Relaxed structures: Ir6LiAl5

A uniaxial stress strained Ir6LiAl5 along [001]. Positive strain is tensile. The atoms and the rest of the lattice relaxed, so that the only stress is the imposed one.

Ir6LiAl5 (Cmmm), +0.5% uniaxial strain along [001], relaxed in r2SCAN (VASP):
{"group": "Cmmm", "cell": {"a": 4.198, "b": 12.589, "c": 5.997}, "sites": [["Al", "2c", 0, 0.5, 0.5], ["Al", "4i", 0, 0.1627, 0], ["Al", "4j", 0, 0.1675, 0.5], ["Ir", "4k", 0, 0, 0.2523], ["Ir", "8n", 0, 0.3325, 0.2493], ["Li", "2b", 0, 0.5, 0]]}

Ir6LiAl5 (Cmmm), +0.5% uniaxial strain along [001], relaxed in PBEsol (VASP):
{"group": "Cmmm", "cell": {"a": 4.19, "b": 12.564, "c": 5.989}, "sites": [["Al", "2c", 0, 0.5, 0.5], ["Al", "4i", 0, 0.1626, 0], ["Al", "4j", 0, 0.1675, 0.5], ["Ir", "4k", 0, 0, 0.2521], ["Ir", "8n", 0, 0.3326, 0.249], ["Li", "2b", 0, 0.5, 0]]}

Ir6LiAl5 (Cmmm), +1% uniaxial strain along [001], relaxed in r2SCAN (VASP):
{"group": "Cmmm", "cell": {"a": 4.193, "b": 12.573, "c": 6.027}, "sites": [["Al", "2c", 0, 0.5, 0.5], ["Al", "4i", 0, 0.1626, 0], ["Al", "4j", 0, 0.1675, 0.5], ["Ir", "4k", 0, 0, 0.2526], ["Ir", "8n", 0, 0.3325, 0.2494], ["Li", "2b", 0, 0.5, 0]]}

Ir6LiAl5 (Cmmm), +1% uniaxial strain along [001], relaxed in PBEsol (VASP):
{"group": "Cmmm", "cell": {"a": 4.185, "b": 12.548, "c": 6.019}, "sites": [["Al", "2c", 0, 0.5, 0.5], ["Al", "4i", 0, 0.1625, 0], ["Al", "4j", 0, 0.1676, 0.5], ["Ir", "4k", 0, 0, 0.2524], ["Ir", "8n", 0, 0.3326, 0.249], ["Li", "2b", 0, 0.5, 0]]}

Ir6LiAl5 (Cmmm), +1.5% uniaxial strain along [001], relaxed in r2SCAN (VASP):
{"group": "Cmmm", "cell": {"a": 4.188, "b": 12.557, "c": 6.057}, "sites": [["Al", "2c", 0, 0.5, 0.5], ["Al", "4i", 0, 0.1626, 0], ["Al", "4j", 0, 0.1675, 0.5], ["Ir", "4k", 0, 0, 0.2529], ["Ir", "8n", 0, 0.3325, 0.2494], ["Li", "2b", 0, 0.5, 0]]}

Ir6LiAl5 (Cmmm), +1.5% uniaxial strain along [001], relaxed in PBEsol (VASP):
{"group": "Cmmm", "cell": {"a": 4.18, "b": 12.532, "c": 6.049}, "sites": [["Al", "2c", 0, 0.5, 0.5], ["Al", "4i", 0, 0.1624, 0], ["Al", "4j", 0, 0.1676, 0.5], ["Ir", "4k", 0, 0, 0.2528], ["Ir", "8n", 0, 0.3326, 0.2491], ["Li", "2b", 0, 0.5, 0]]}

Ir6LiAl5 (Cmmm), +1.5% uniaxial strain along [001], other dimensions held, relaxed in r2SCAN (VASP):
{"group": "Cmmm", "cell": {"a": 4.203, "b": 12.605, "c": 6.057}, "sites": [["Al", "2c", 0, 0.5, 0.5], ["Al", "4i", 0, 0.1625, 0], ["Al", "4j", 0, 0.1675, 0.5], ["Ir", "4k", 0, 0, 0.253], ["Ir", "8n", 0, 0.3324, 0.2495], ["Li", "2b", 0, 0.5, 0]]}

Ir6LiAl5 (Cmmm), +1.5% uniaxial strain along [001], other dimensions held, relaxed in PBEsol (VASP):
{"group": "Cmmm", "cell": {"a": 4.195, "b": 12.58, "c": 6.049}, "sites": [["Al", "2c", 0, 0.5, 0.5], ["Al", "4i", 0, 0.1623, 0], ["Al", "4j", 0, 0.1676, 0.5], ["Ir", "4k", 0, 0, 0.253], ["Ir", "8n", 0, 0.3325, 0.2492], ["Li", "2b", 0, 0.5, 0]]}
